Relaxed structures: ZrSi2O6

A uniaxial stress strained ZrSi2O6 along [010]. Positive strain is tensile. Indices refer to the conventional cell of the ordered crystal (C2). The atoms and the rest of the lattice relaxed, so that the only stress is the imposed one.

ZrSi2O6 (C2), +1.2% uniaxial strain along [010], relaxed in PBEsol (GPAW):
{"group": "C2", "cell": {"a": 9.899, "b": 4.954, "c": 5.8, "beta": 92.23}, "sites": [["O", "4c", 0.1069, 0.6769, 0.7066], ["O", "4c", 0.1253, 0.2389, 0.3199], ["O", "4c", 0.2304, 0.0899, 0.9188], ["Si", "4c", 0.2455, 0.7705, 0.8449], ["Zr", "2b", 0, 0.4477, 0.5]]}

ZrSi2O6 (C2), +2.4% uniaxial strain along [010], relaxed in PBEsol (GPAW):
{"group": "C2", "cell": {"a": 9.891, "b": 5.013, "c": 5.809, "beta": 92.06}, "sites": [["O", "4c", 0.1076, 0.6776, 0.7058], ["O", "4c", 0.1246, 0.2439, 0.3199], ["O", "4c", 0.2298, 0.0833, 0.9234], ["Si", "4c", 0.2458, 0.7692, 0.8454], ["Zr", "2b", 0, 0.4521, 0.5]]}

ZrSi2O6 (C2), +3.6% uniaxial strain along [010], relaxed in PBEsol (GPAW):
{"group": "C2", "cell": {"a": 9.885, "b": 5.072, "c": 5.822, "beta": 91.9}, "sites": [["O", "4c", 0.1087, 0.6787, 0.7042], ["O", "4c", 0.1236, 0.2493, 0.3193], ["O", "4c", 0.2291, 0.076, 0.9288], ["Si", "4c", 0.2463, 0.7676, 0.8459], ["Zr", "2b", 0, 0.4568, 0.5]]}

ZrSi2O6 (C2), +3.6% uniaxial strain along [010], other dimensions held, relaxed in PBEsol (GPAW):
{"group": "C2", "cell": {"a": 9.906, "b": 5.072, "c": 5.791, "beta": 92.36}, "sites": [["O", "4c", 0.1087, 0.678, 0.7038], ["O", "4c", 0.1237, 0.2485, 0.3184], ["O", "4c", 0.2289, 0.0781, 0.9263], ["Si", "4c", 0.2465, 0.7686, 0.8459], ["Zr", "2b", 0, 0.4536, 0.5]]}
